Tetragonal AuH4WNTe4 from first principles

AuH4WNTe4 was built from AgH4WNS4 (I-4) by replacing S by Te, then replacing Ag by Au.

How was it computed?
VASP relaxed the cell in HSE06+D3, with PBE PAW potentials (H, N, Te_GW, W_sv, Au), a 520 eV cutoff, Gaussian smearing of 0.02 eV, 25% exact exchange screened at 0.2 1/Å, and energies, forces and stresses corrected to twice the k-points along each axis by r2SCAN's change. A copy was also relaxed with r2SCAN+D3(BJ) (VASP).

Computing times, on virtual CPUs of a shared AMD EPYC server
Method | k-points | One run
HSE06+D3 (VASP) | 3×3×3 | not given
r2SCAN+D3(BJ) (VASP) | 5×5×5 | not given
SCAN (GPAW) | 5×5×5 | 17 min on 6 CPUs
SCAN+rVV10 (VASP) | 5×5×5 | not given
TPSSh (VASP) | 3×3×3 | not given
One run is the wall time to compute the 11-atom cell from scratch, at fixed geometry with those k-points, plus any analysis of its bands, orbitals and charges, which differs between methods. Semilocal runs correct the energies, forces and stresses of HSE06+D3 (VASP) for a coarse k-mesh, and a single run's time leaves them out.

Spin-orbit coupling is left out of the properties listed below, though the crystal holds Te and W. HSE06+D3 (VASP): In tests on layered crystals, this functional mostly had a layer's own lattice within 1%, but put the layers 2 to 3% too far apart. The HSE06+D3 k-mesh is coarse, which can put its gap about 0.05 eV off.

What does the calculation predict?
Band gap (eV): HSE06+D3 gives 0.99, r2SCAN+D3(BJ) gives 0.61
Formation energy (eV/atom): r2SCAN+D3(BJ) gives −0.135
Volume per atom (Å³): HSE06+D3 gives 21.20, r2SCAN+D3(BJ) gives 21.22
Harmonic-mean electron mass (m_e): r2SCAN+D3(BJ) gives 1.335

In HSE06+D3 the gap is indirect. In Quantum ESPRESSO, rev-vdW-DF2 gives a harmonic-mean electron mass of 0.928 m_e (while in VASP it gives 1.060 m_e). Local-orbital LDA in the program SIESTA disagrees on the harmonic-mean electron mass, giving 0.752 m_e.

What is known of its stability?
At 0 K, rev-vdW-DF2 in the program VASP finds it unstable, with imaginary vibration at the zone centre (down to 158i cm⁻¹).

Where are the atoms?
The crystal is tetragonal (I-4). Its primitive cell in POSCAR format:
AuH4WNTe4
1.0
-4.4292 4.4292 2.9723
4.4292 -4.4292 2.9723
4.4292 4.4292 -2.9723
H N Te Au W
4 1 4 1 1
Direct
0.6769 0.0598 0.4335
0.7566 0.3231 0.383
0.6263 0.2434 0.5665
0.9402 0.3737 0.617
0.75 0.25 0.5
0.3965 0.0627 0.9061
0.5096 0.6035 0.6662
0.1566 0.4904 0.0939
0.9373 0.8434 0.3338
0 0 0
0.5 0.5 0